Relaxed structures: CaZnSi2O6

In CaZnSi2O6, one Si atom in 8 was replaced by Fe, Ga or Ge. All runs used one cell of 40 atoms, in which the atoms and the lattice relaxed.

CaZnSi2O6 (C2/c), relaxed in r2SCAN:
{"group": "C2/c", "cell": {"a": 9.814, "b": 8.948, "c": 5.255, "beta": 105.89}, "sites": [["Ca", "4e", 0, 0.2007, 0.75], ["O", "8f", 0.1164, 0.411, 0.6439], ["O", "8f", 0.1395, 0.2491, 0.1772], ["O", "8f", 0.15, 0.0188, 0.5054], ["Si", "8f", 0.2136, 0.0928, 0.2699], ["Zn", "4e", 0, 0.4058, 0.25]]}

CaZnSi2O6 (C2/c), relaxed in r2SCAN+rVV10:
{"group": "C2/c", "cell": {"a": 9.776, "b": 8.901, "c": 5.235, "beta": 105.65}, "sites": [["Ca", "4e", 0, 0.1997, 0.75], ["O", "8f", 0.1162, 0.4109, 0.6443], ["O", "8f", 0.14, 0.2505, 0.1765], ["O", "8f", 0.149, 0.0201, 0.5073], ["Si", "8f", 0.2135, 0.0932, 0.2705], ["Zn", "4e", 0, 0.4064, 0.25]]}

Fe substituting for Si in CaZnSi2O6 (C2/c), 1 in 8, spin-polarized, relaxed in r2SCAN:
40
Lattice="3.5115 -4.462 5.1027 3.4623 4.443 5.1193 -6.37 -4.4067 5.0858" pbc="T T T"
O 0.71 -0.152 2.47
Ca -0.999 -1.719 3.796
Fe 1.029 0.939 3.965
O 2.39 -2.249 4.18
O -2.37 -3.591 4.353
O 2.674 0.697 4.436
O -4.873 -4.244 5.098
O -0.096 0.277 5.274
O -0.324 -2.192 5.99
Si 1.061 -5.282 6.274
Si -4.639 -5.229 6.448
Zn -1.793 -3.588 6.372
Ca 3.065 -2.697 6.363
Zn 3.157 0.816 6.411
Si 0.239 -0.79 6.509
O 1.655 2.239 6.744
O -3.269 -2.203 6.797
O -3.092 -5.205 6.895
O 1.793 -0.769 6.926
O 1.296 -4.289 7.625
O -0.708 -0.214 7.759
O -1.2 -3.665 8.37
O 3.705 0.792 8.389
O -1.014 -6.671 8.505
O 3.739 -2.138 8.505
Si 0.337 -3.642 8.832
Si 5.253 0.798 8.83
Zn -2.48 -5.304 8.91
Ca -2.409 -1.75 8.915
Zn 2.304 -0.765 8.944
Si -0.458 0.855 9.032
O 0.912 -2.237 9.308
O 0.559 -4.633 10.178
O 5.472 -0.183 10.182
O 2.981 -0.799 10.941
O -1.923 -5.289 10.951
O -1.738 -2.206 11.09
Si -0.381 -5.289 11.393
Ca 1.668 -2.67 11.47
O -0.157 -4.274 12.726

Fe substituting for Si in CaZnSi2O6 (C2/c), 1 in 8, spin-polarized, relaxed in PBEsol:
40
Lattice="3.509 -4.4496 5.1018 3.457 4.4293 5.1191 -6.3686 -4.3914 5.0896" pbc="T T T"
O 0.701 -0.153 2.469
Ca -0.996 -1.709 3.794
Fe 1.019 0.936 3.962
O 2.389 -2.232 4.198
O -2.359 -3.573 4.357
O 2.661 0.689 4.438
O -4.883 -4.223 5.1
O -0.099 0.298 5.281
O -0.327 -2.19 5.97
Si 1.06 -5.274 6.275
Zn -1.793 -3.572 6.373
Ca 3.069 -2.695 6.367
Zn 3.148 0.813 6.41
Si -4.638 -5.217 6.45
Si 0.24 -0.788 6.509
O -3.273 -2.209 6.813
O 1.653 2.221 6.768
O -3.082 -5.195 6.899
O 1.802 -0.775 6.929
O 1.303 -4.264 7.623
O -0.722 -0.222 7.762
O -1.215 -3.645 8.371
O 3.691 0.795 8.387
O -1.012 -6.636 8.491
O 3.73 -2.13 8.498
Si 0.332 -3.624 8.833
Si 5.248 0.798 8.83
Zn -2.484 -5.288 8.913
Ca -2.424 -1.744 8.921
Zn 2.3 -0.765 8.946
Si -0.46 0.859 9.032
O 0.905 -2.214 9.325
O 0.568 -4.627 10.177
O 5.478 -0.197 10.179
O 2.966 -0.801 10.94
O -1.935 -5.276 10.952
O -1.744 -2.212 11.078
Si -0.385 -5.277 11.394
Ca 1.666 -2.662 11.47
O -0.148 -4.252 12.726

Fe substituting for Si in CaZnSi2O6 (C2/c), 1 in 8, spin-polarized, relaxed in r2SCAN+rVV10:
40
Lattice="3.5116 -4.4354 5.0989 3.4654 4.4192 5.1158 -6.3305 -4.3835 5.052" pbc="T T T"
O 0.701 -0.169 2.479
Ca -0.986 -1.695 3.785
Fe 1.039 0.941 3.957
O 2.385 -2.224 4.184
O -2.349 -3.566 4.335
O 2.679 0.697 4.433
O -4.853 -4.205 5.082
O -0.087 0.284 5.266
O -0.3 -2.19 5.967
Si 1.076 -5.259 6.255
Si -4.605 -5.206 6.419
Zn -1.767 -3.573 6.351
Ca 3.077 -2.695 6.354
Zn 3.165 0.805 6.405
Si 0.259 -0.789 6.492
O 1.665 2.214 6.739
O -3.248 -2.204 6.778
O -3.059 -5.176 6.866
O 1.811 -0.769 6.91
O 1.323 -4.248 7.591
O -0.69 -0.22 7.744
O -1.174 -3.638 8.345
O 3.714 0.791 8.381
O -0.982 -6.619 8.472
O 3.755 -2.113 8.484
Si 0.363 -3.615 8.804
Si 5.261 0.8 8.818
Zn -2.444 -5.267 8.877
Ca -2.386 -1.728 8.889
Zn 2.321 -0.755 8.928
Si -0.43 0.857 9.008
O 0.932 -2.213 9.292
O 0.6 -4.626 10.134
O 5.496 -0.202 10.153
O -1.885 -5.257 10.916
O 3.001 -0.796 10.92
O -1.688 -2.207 11.047
Si -0.345 -5.263 11.355
Ca 1.69 -2.665 11.446
O -0.105 -4.231 12.673

Fe substituting for Si in CaZnSi2O6 (C2/c), 1 in 8, spin-polarized, relaxed in HSE06:
40
Lattice="3.5072 -4.4898 5.0939 3.4544 4.471 5.1132 -6.4184 -4.4305 5.1189" pbc="T T T"
O 0.725 -0.121 2.45
Ca -1.024 -1.754 3.803
Fe 1.021 0.938 3.963
O 2.387 -2.276 4.166
O -2.402 -3.614 4.367
O 2.665 0.709 4.427
O -4.897 -4.29 5.103
O -0.102 0.265 5.262
O -0.357 -2.189 6.002
Si 1.036 -5.305 6.285
Zn -1.83 -3.599 6.389
Ca 3.044 -2.691 6.355
Zn 3.143 0.837 6.406
Si -4.683 -5.248 6.471
Si 0.213 -0.788 6.509
O 1.633 2.272 6.74
O -3.298 -2.195 6.816
O -3.134 -5.234 6.915
O 1.766 -0.773 6.931
O 1.257 -4.338 7.654
O -0.731 -0.2 7.754
O -1.233 -3.69 8.385
O 3.686 0.796 8.385
O -1.058 -6.73 8.52
O 3.73 -2.175 8.51
Si 5.233 0.798 8.828
Zn -2.526 -5.344 8.931
Si 0.302 -3.673 8.851
Ca -2.431 -1.776 8.931
Zn 2.265 -0.774 8.948
Si -0.497 0.855 9.039
O 0.887 -2.267 9.309
O 0.502 -4.637 10.215
O 5.431 -0.151 10.201
O 2.949 -0.803 10.942
O -1.972 -5.325 10.973
O -1.802 -2.195 11.122
Si -0.433 -5.314 11.42
Ca 1.634 -2.667 11.474
O -0.231 -4.32 12.768

Ga substituting for Si in CaZnSi2O6 (C2/c), 1 in 8, spin-polarized, relaxed in r2SCAN:
40
Lattice="3.4673 -4.4639 5.0942 3.4859 4.4675 5.0846 -6.3886 -4.4847 5.0793" pbc="T T T"
O 0.652 -0.211 2.491
Ca -1.058 -1.748 3.8
Ga 0.997 0.862 4
O 2.364 -2.241 4.171
O -2.391 -3.696 4.341
O 2.729 0.8 4.426
O -4.91 -4.29 5.133
O -0.166 0.192 5.26
O -0.324 -2.269 5.986
Si 1.029 -5.308 6.233
Zn -1.819 -3.631 6.366
Ca 3.061 -2.7 6.35
Zn 3.166 0.851 6.353
Si -4.684 -5.302 6.472
Si 0.203 -0.846 6.492
O -3.273 -2.248 6.736
O 1.658 2.231 6.686
O -3.127 -5.242 6.91
O 1.766 -0.784 6.905
O 1.256 -4.335 7.588
O -0.735 -0.276 7.755
O -1.211 -3.679 8.333
O 3.692 0.846 8.325
O -1.066 -6.735 8.514
O 3.829 -2.019 8.453
Si 0.32 -3.671 8.793
Si 5.237 0.838 8.78
Zn -2.548 -5.31 8.904
Ca -2.479 -1.802 8.905
Zn 2.341 -0.79 8.882
Si -0.471 0.8 9.014
O 0.972 -2.29 9.257
O 0.509 -4.667 10.135
O 5.455 -0.155 10.126
O -1.972 -5.339 10.915
O 2.963 -0.825 10.859
O -1.675 -2.271 11.04
Si -0.426 -5.328 11.345
Ca 1.622 -2.71 11.451
O -0.191 -4.321 12.676

Ga substituting for Si in CaZnSi2O6 (C2/c), 1 in 8, spin-polarized, relaxed in PBEsol:
40
Lattice="3.4632 -4.4527 5.0904 3.4844 4.4501 5.0736 -6.3979 -4.4764 5.0845" pbc="T T T"
O 0.636 -0.23 2.5
Ca -1.058 -1.735 3.799
Ga 0.986 0.887 3.992
O 2.366 -2.225 4.185
O -2.385 -3.679 4.342
O 2.732 0.79 4.43
O -4.928 -4.281 5.142
O -0.183 0.198 5.252
O -0.325 -2.278 5.966
Si 1.017 -5.295 6.231
Zn -1.821 -3.626 6.356
Ca 3.074 -2.693 6.357
Zn 3.158 0.842 6.35
Si -4.699 -5.303 6.483
Si 0.2 -0.849 6.482
O -3.284 -2.267 6.743
O 1.649 2.205 6.684
O -3.131 -5.246 6.92
O 1.772 -0.785 6.891
O 1.258 -4.319 7.59
O -0.753 -0.288 7.748
O -1.238 -3.673 8.326
O 3.681 0.855 8.302
O 3.841 -2 8.413
O -1.08 -6.71 8.507
Si 0.301 -3.659 8.791
Si 5.234 0.835 8.767
Zn -2.559 -5.309 8.9
Ca -2.493 -1.802 8.898
Zn 2.343 -0.819 8.871
Si -0.477 0.791 9.012
O 0.937 -2.27 9.272
O 0.509 -4.672 10.129
O 5.457 -0.164 10.115
O -1.991 -5.328 10.898
O 2.939 -0.827 10.86
O -1.689 -2.294 11.019
Si -0.439 -5.328 11.34
Ca 1.624 -2.714 11.435
O -0.189 -4.313 12.669

Ga substituting for Si in CaZnSi2O6 (C2/c), 1 in 8, spin-polarized, relaxed in r2SCAN+rVV10:
40
Lattice="3.4653 -4.4385 5.0893 3.4839 4.442 5.0796 -6.3511 -4.4594 5.0512" pbc="T T T"
O 0.641 -0.227 2.497
Ca -1.048 -1.726 3.791
Ga 0.999 0.864 3.989
O 2.36 -2.218 4.173
O -2.368 -3.673 4.325
O 2.727 0.797 4.422
O -4.89 -4.255 5.118
O -0.162 0.2 5.252
O -0.299 -2.267 5.965
Si 1.041 -5.283 6.218
Zn -1.795 -3.617 6.345
Ca 3.065 -2.695 6.344
Zn 3.164 0.837 6.347
Si -4.653 -5.279 6.447
Si 0.219 -0.843 6.476
O -3.253 -2.248 6.716
O 1.662 2.206 6.682
O -3.098 -5.214 6.886
O 1.78 -0.778 6.887
O 1.279 -4.295 7.56
O -0.722 -0.282 7.74
O -1.19 -3.654 8.309
O 3.694 0.844 8.315
O 3.848 -1.995 8.426
O -1.035 -6.684 8.486
Si 0.339 -3.643 8.768
Si 5.238 0.836 8.768
Zn -2.514 -5.276 8.874
Ca -2.459 -1.78 8.878
Zn 2.358 -0.785 8.865
Si -0.449 0.799 8.993
O 0.984 -2.263 9.242
O 0.541 -4.655 10.098
O 5.47 -0.17 10.102
O 2.974 -0.823 10.841
O -1.941 -5.308 10.881
O -1.635 -2.274 11.001
Si -0.398 -5.302 11.312
Ca 1.636 -2.705 11.428
O -0.149 -4.284 12.632

Ga substituting for Si in CaZnSi2O6 (C2/c), 1 in 8, spin-polarized, relaxed in HSE06:
40
Lattice="3.5083 -4.4996 5.0877 3.481 4.5069 5.1127 -6.4222 -4.4698 5.0887" pbc="T T T"
O 0.681 -0.194 2.463
Ca -1.06 -1.764 3.793
Ga 1.083 0.756 4.005
O 2.366 -2.261 4.158
O -2.436 -3.628 4.356
O 2.793 0.806 4.424
O -4.926 -4.302 5.108
O -0.146 0.197 5.242
O -0.357 -2.233 6.006
Si 1.03 -5.34 6.24
Ca 3.02 -2.703 6.328
Zn -1.839 -3.608 6.39
Zn 3.184 0.895 6.365
Si -4.688 -5.288 6.458
Si 0.194 -0.818 6.504
O 1.649 2.285 6.707
O -3.297 -2.194 6.803
O -3.134 -5.226 6.901
O 1.755 -0.783 6.914
O 1.269 -4.381 7.609
O -0.729 -0.213 7.761
O -1.18 -3.667 8.358
O 3.697 0.841 8.353
O -1.092 -6.763 8.501
O 3.807 -2.119 8.526
Si 0.352 -3.687 8.811
Si 5.246 0.849 8.804
Zn -2.526 -5.313 8.924
Ca -2.437 -1.79 8.925
Zn 2.271 -0.683 8.912
Si -0.508 0.866 9.03
O 1.052 -2.319 9.245
O 0.505 -4.652 10.179
O 5.445 -0.126 10.162
O 2.968 -0.803 10.896
O -1.971 -5.374 10.973
O -1.687 -2.22 11.078
Si -0.424 -5.324 11.389
Ca 1.632 -2.659 11.462
O -0.219 -4.311 12.722

Ge substituting for Si in CaZnSi2O6 (C2/c), 1 in 8, relaxed in r2SCAN:
40
Lattice="3.4776 -4.4787 5.0792 3.4729 4.4756 5.0798 -6.3856 -4.4734 5.0719" pbc="T T T"
O 0.689 -0.214 2.517
Ca -1.101 -1.796 3.8
Ge 1.003 0.873 3.935
O 2.365 -2.242 4.156
O -2.398 -3.68 4.344
O 2.659 0.795 4.379
O -4.909 -4.303 5.105
O -0.088 0.187 5.174
O -0.336 -2.243 5.976
Si 1.03 -5.307 6.244
Zn -1.816 -3.638 6.348
Ca 3.074 -2.67 6.328
Si -4.669 -5.311 6.438
Zn 3.149 0.848 6.362
Si 0.231 -0.84 6.472
O -3.284 -2.232 6.726
O 1.638 2.245 6.683
O -3.126 -5.256 6.887
O 1.783 -0.783 6.879
O 1.27 -4.335 7.603
O -0.727 -0.214 7.687
O -1.226 -3.689 8.335
O 3.684 0.821 8.342
O 3.865 -2.122 8.439
O -1.057 -6.739 8.498
Si 0.312 -3.664 8.791
Si 5.23 0.832 8.784
Zn -2.516 -5.333 8.88
Ca -2.477 -1.784 8.868
Zn 2.354 -0.822 8.885
Si -0.474 0.822 8.993
O 0.919 -2.266 9.25
O 0.53 -4.653 10.139
O 5.456 -0.141 10.141
O -1.965 -5.3 10.882
O 2.955 -0.808 10.886
O -1.743 -2.248 11.029
Si -0.425 -5.321 11.334
Ca 1.631 -2.683 11.426
O -0.194 -4.319 12.673

Ge substituting for Si in CaZnSi2O6 (C2/c), 1 in 8, relaxed in PBEsol:
40
Lattice="3.4749 -4.4673 5.0752 3.471 4.4645 5.0755 -6.3989 -4.463 5.0796" pbc="T T T"
O 0.676 -0.218 2.515
Ca -1.106 -1.791 3.8
Ge 1.002 0.879 3.936
O 2.36 -2.222 4.166
O -2.396 -3.665 4.348
O 2.669 0.799 4.378
O -4.929 -4.287 5.11
O -0.106 0.192 5.173
O -0.343 -2.251 5.961
Si 1.02 -5.299 6.243
Zn -1.826 -3.626 6.35
Ca 3.07 -2.663 6.324
Si -4.681 -5.302 6.446
Zn 3.146 0.85 6.359
Si 0.225 -0.844 6.47
O -3.297 -2.241 6.745
O 1.629 2.224 6.692
O -3.128 -5.249 6.893
O 1.786 -0.788 6.878
O 1.27 -4.321 7.605
O -0.746 -0.222 7.687
O -1.246 -3.675 8.335
O 3.668 0.824 8.335
O 3.866 -2.1 8.419
O -1.067 -6.71 8.485
Si 0.3 -3.651 8.793
Si 5.223 0.835 8.778
Zn -2.53 -5.324 8.883
Ca -2.487 -1.778 8.87
Zn 2.345 -0.823 8.882
Si -0.484 0.825 8.993
O 0.908 -2.248 9.263
O 0.527 -4.648 10.141
O 5.458 -0.144 10.137
O -1.99 -5.293 10.882
O 2.935 -0.812 10.88
O -1.757 -2.255 11.019
Si -0.442 -5.314 11.337
Ca 1.62 -2.677 11.423
O -0.2 -4.304 12.676

Ge substituting for Si in CaZnSi2O6 (C2/c), 1 in 8, relaxed in r2SCAN+rVV10:
40
Lattice="3.477 -4.4526 5.0754 3.4743 4.4506 5.0754 -6.3477 -4.4496 5.0409" pbc="T T T"
O 0.681 -0.228 2.526
Ca -1.09 -1.773 3.789
Ge 1.009 0.872 3.929
O 2.361 -2.218 4.159
O -2.376 -3.657 4.326
O 2.662 0.793 4.374
O -4.89 -4.264 5.091
O -0.083 0.199 5.173
O -0.312 -2.242 5.952
Si 1.043 -5.281 6.226
Zn -1.792 -3.623 6.327
Ca 3.08 -2.669 6.321
Si -4.636 -5.286 6.412
Zn 3.154 0.838 6.355
Si 0.247 -0.84 6.458
O -3.259 -2.232 6.706
O 1.645 2.22 6.676
O -3.095 -5.228 6.86
O 1.798 -0.781 6.864
O 1.297 -4.294 7.571
O -0.712 -0.226 7.676
O -1.201 -3.664 8.31
O 3.69 0.819 8.332
O 3.883 -2.097 8.419
O -1.025 -6.689 8.467
Zn -2.483 -5.299 8.85
Si 0.335 -3.637 8.765
Ca -2.452 -1.761 8.84
Si 5.235 0.833 8.771
Zn 2.37 -0.812 8.868
Si -0.449 0.822 8.971
O 0.938 -2.242 9.235
O 0.566 -4.643 10.097
O 5.476 -0.158 10.113
O -1.93 -5.273 10.848
O 2.972 -0.806 10.866
O -1.7 -2.248 10.988
Si -0.392 -5.296 11.298
Ca 1.653 -2.68 11.402
O -0.147 -4.28 12.623

Ge substituting for Si in CaZnSi2O6 (C2/c), 1 in 8, relaxed in HSE06:
40
Lattice="3.4719 -4.5074 5.0724 3.4659 4.5033 5.0729 -6.4318 -4.5007 5.1051" pbc="T T T"
O 0.703 -0.192 2.497
Ca -1.121 -1.829 3.808
Ge 0.992 0.872 3.931
O 2.365 -2.272 4.146
O -2.428 -3.704 4.358
O 2.648 0.803 4.374
O -4.931 -4.351 5.111
O -0.091 0.17 5.163
O -0.372 -2.241 5.989
Si 1.006 -5.332 6.256
Ca 3.06 -2.664 6.324
Zn -1.85 -3.652 6.363
Zn 3.139 0.868 6.356
Si -4.709 -5.336 6.46
Si 0.206 -0.84 6.474
O -3.317 -2.228 6.744
O 1.623 2.277 6.678
O -3.167 -5.289 6.91
O 1.757 -0.789 6.883
O 1.229 -4.388 7.634
O -0.748 -0.201 7.683
O 3.668 0.827 8.335
O -1.26 -3.717 8.351
O 3.836 -2.155 8.443
O -1.102 -6.8 8.517
Si 0.276 -3.696 8.812
Si 5.212 0.831 8.783
Zn -2.562 -5.375 8.903
Ca -2.509 -1.815 8.886
Zn 2.328 -0.838 8.887
Si -0.51 0.819 9
O 0.89 -2.298 9.255
O 0.476 -4.66 10.176
O 5.416 -0.114 10.158
O -2.012 -5.333 10.904
O 2.925 -0.812 10.889
O -1.802 -2.243 11.057
Si -0.475 -5.348 11.362
Ca 1.597 -2.681 11.432
O -0.263 -4.369 12.716
